Relaxed structures: NiSi3P4

One point defect at a time was put into strained NiSi3P4: Si-on-Ni antisite; P-on-Ni antisite; Li interstitial. The perfect cell has 32 atoms. Its lattice was held, and the atoms relaxed.

A neutral Si-on-Ni antisite in NiSi3P4 (Fmm2), under +0.75% of biaxial strain in the (110) plane, 32-atom cell, relaxed in PBEsol (VASP):
{"group": "Imm2", "cell": {"a": 7.356, "b": 14.531, "c": 10.432}, "sites": [["Ni", "2b", 0, 0.5, 0.502], ["Ni", "4d", 0, 0.2496, 0.0002], ["P", "4c", 0.2388, 0.5, 0.8756], ["P", "4c", 0.2391, 0.5, 0.3859], ["P", "4d", 0, 0.1254, 0.6222], ["P", "4d", 0, 0.1296, 0.1184], ["P", "4d", 0, 0.3673, 0.1214], ["P", "4d", 0, 0.3787, 0.6189], ["P", "8e", 0.2367, 0.2483, 0.8816], ["Si", "2a", 0, 0, 0.4916], ["Si", "2a", 0, 0, 0.9999], ["Si", "2b", 0, 0.5, 0.0165], ["Si", "4d", 0, 0.2515, 0.4905], ["Si", "8e", 0.2439, 0.3777, 0.2523], ["Si", "8e", 0.2486, 0.13, 0.2472]]}

A neutral P-on-Ni antisite in NiSi3P4 (Fmm2), under +0.75% of biaxial strain in the (110) plane, 32-atom cell, spin-polarized, relaxed in PBEsol (VASP):
32
Lattice="-4.2405 -6.0106 0 -2.1418 6.0122 -7.2656 6.3823 -0.0016 -7.2656" pbc="T T T"
Ni 0.026 -0.023 -14.45
P -1.036 0.724 -12.722
P 2.057 3.05 -12.157
P -0.039 -2.287 -10.775
Si 0.001 -0.006 -10.836
P 2.135 0.799 -10.777
P 1.198 3.652 -9.356
Si -3.158 -0.093 -9.065
Si -0.974 3 -9.064
P -1.01 0.708 -8.959
Si 1.155 -2.993 -8.936
Si 3.203 -0.089 -8.938
P 5.354 0.719 -8.908
Si 2.038 3.059 -7.351
P -0.115 -2.144 -7.226
Ni -0.018 0.007 -7.197
P -4.293 0.603 -7.237
P 1.976 0.821 -7.227
P -2.01 3.836 -7.237
Si -4.007 2.824 -7.113
P 2.666 -1.89 -5.983
Si -3.182 -0.034 -5.362
Si 3.093 0.223 -5.35
P -1.012 0.71 -5.429
Si -1.038 3.003 -5.361
Si 0.819 -2.999 -5.349
P -3.116 -2.307 -5.343
Ni -2.155 -2.986 -3.55
P -2.181 -5.117 -3.474
P -0.156 -2.247 -3.472
Si -0.023 0.011 -3.523
P -3.016 -2.376 -1.69

A neutral Li interstitial in NiSi3P4 (Fmm2), under +0.75% of biaxial strain in the (110) plane, 32-atom cell, relaxed in PBEsol (VASP):
{"group": "Imm2", "cell": {"a": 7.356, "b": 14.531, "c": 10.432}, "sites": [["Li", "2b", 0, 0.5, 0.251], ["Ni", "2a", 0, 0, 0.9997], ["Ni", "2b", 0, 0.5, 0.0049], ["Ni", "4d", 0, 0.2505, 0.4991], ["P", "4c", 0.2385, 0, 0.8832], ["P", "4c", 0.2387, 0.5, 0.8843], ["P", "4d", 0, 0.1194, 0.1219], ["P", "4d", 0, 0.1299, 0.6168], ["P", "4d", 0, 0.3694, 0.6208], ["P", "4d", 0, 0.3739, 0.1153], ["P", "8e", 0.2395, 0.2497, 0.3824], ["Si", "2a", 0, 0, 0.4986], ["Si", "2b", 0, 0.5, 0.5056], ["Si", "4d", 0, 0.2453, 0.9962], ["Si", "8e", 0.2464, 0.128, 0.7481], ["Si", "8e", 0.249, 0.3757, 0.7509]]}
